Relaxed structures: ScPb2TaO6

A uniaxial stress strained ScPb2TaO6 along [001]. Positive strain is tensile. Indices refer to the conventional cell of the ordered crystal (Pmm2). The atoms and the rest of the lattice relaxed, so that the only stress is the imposed one.

ScPb2TaO6 (Pmm2), -2% uniaxial strain along [001], relaxed in PBE (VASP):
{"group": "Pmm2", "cell": {"a": 4.065, "b": 8.238, "c": 4.195}, "sites": [["O", "1a", 0, 0, 0.4921], ["O", "1b", 0, 0.5, 0.5048], ["O", "1c", 0.5, 0, 0.9909], ["O", "1d", 0.5, 0.5, 0.9655], ["O", "2h", 0.5, 0.2379, 0.5064], ["Pb", "2g", 0, 0.278, 0.8871], ["Sc", "1d", 0.5, 0.5, 0.4428], ["Ta", "1c", 0.5, 0, 0.4364]]}

ScPb2TaO6 (Pmm2), -1% uniaxial strain along [001], relaxed in PBE (VASP):
{"group": "Pmm2", "cell": {"a": 4.055, "b": 8.217, "c": 4.237}, "sites": [["O", "1a", 0, 0, 0.4927], ["O", "1b", 0, 0.5, 0.5075], ["O", "1c", 0.5, 0, 0.9939], ["O", "1d", 0.5, 0.5, 0.967], ["O", "2h", 0.5, 0.2379, 0.5081], ["Pb", "2g", 0, 0.2779, 0.8844], ["Sc", "1d", 0.5, 0.5, 0.4403], ["Ta", "1c", 0.5, 0, 0.4333]]}

ScPb2TaO6 (Pmm2), +1% uniaxial strain along [001], relaxed in PBE (VASP):
{"group": "Pmm2", "cell": {"a": 4.036, "b": 8.176, "c": 4.323}, "sites": [["O", "1a", 0, 0, 0.4937], ["O", "1b", 0, 0.5, 0.5124], ["O", "1c", 0.5, 0, 0.9999], ["O", "1d", 0.5, 0.5, 0.9706], ["O", "2h", 0.5, 0.238, 0.5109], ["Pb", "2g", 0, 0.2776, 0.8792], ["Sc", "1d", 0.5, 0.5, 0.4347], ["Ta", "1c", 0.5, 0, 0.4279]]}

ScPb2TaO6 (Pmm2), +2% uniaxial strain along [001], relaxed in PBE (VASP):
{"group": "Pmm2", "cell": {"a": 4.027, "b": 8.157, "c": 4.366}, "sites": [["O", "1a", 0, 0, 0.4942], ["O", "1b", 0, 0.5, 0.5147], ["O", "1c", 0.5, 0, 0.0029], ["O", "1d", 0.5, 0.5, 0.9727], ["O", "2h", 0.5, 0.2381, 0.5122], ["Pb", "2g", 0, 0.2775, 0.8766], ["Sc", "1d", 0.5, 0.5, 0.4317], ["Ta", "1c", 0.5, 0, 0.4256]]}

ScPb2TaO6 (Pmm2), +2% uniaxial strain along [001], other dimensions held, relaxed in PBE (VASP):
{"group": "Pmm2", "cell": {"a": 4.046, "b": 8.197, "c": 4.366}, "sites": [["O", "1a", 0, 0, 0.495], ["O", "1b", 0, 0.5, 0.5136], ["O", "1c", 0.5, 0, 0.0049], ["O", "1d", 0.5, 0.5, 0.9728], ["O", "2h", 0.5, 0.2377, 0.5125], ["Pb", "2g", 0, 0.2777, 0.8745], ["Sc", "1d", 0.5, 0.5, 0.4319], ["Ta", "1c", 0.5, 0, 0.4273]]}
